Relaxed structures: NdOBr

Films of NdOBr with (100) faces were cut to different thicknesses. Each has the bulk's composition, and bare surfaces. The in-plane lattice was held at the bulk's, and all atoms relaxed.

NdOBr (P4/nmm), spin-polarized, relaxed in PBEsol (doubtful):
{"group": "P4/nmm", "origin": 2, "cell": {"a": 3.967, "c": 7.496}, "sites": [["Br", "2c", 0.25, 0.25, 0.3544], ["Nd", "2c", 0.25, 0.25, 0.8452], ["O", "2a", 0.25, 0.75, 0]]}

NdOBr (P4/nmm), spin-polarized, relaxed in r2SCAN:
{"group": "P4/nmm", "origin": 2, "cell": {"a": 4.009, "c": 8.051}, "sites": [["Br", "2c", 0.25, 0.25, 0.3405], ["Nd", "2c", 0.25, 0.25, 0.854], ["O", "2a", 0.25, 0.75, 0]]}

The (100) surface of NdOBr (P4/nmm), 4.0 Å film, spin-polarized, relaxed in PBEsol:
6
Lattice="3.9673 0 0 0 7.4939 0 0 0 14.9839" pbc="T T F"
Br 1.984 4.333 5.964
O 0 0.619 6.781
Nd 1.984 1.464 7.403
Nd 0 6.03 7.58
O 1.984 6.875 8.203
Br 0 3.161 9.02

The (100) surface of NdOBr (P4/nmm), 4.0 Å film, spin-polarized, relaxed in r2SCAN:
6
Lattice="4.0094 0 0 0 8.0504 0 0 0 14.9839" pbc="T T F"
Br 2.005 4.857 6.018
O 0 0.601 6.751
Nd 2.005 1.469 7.404
Nd 0 6.581 7.58
O 2.005 7.449 8.233
Br 0 3.193 8.966
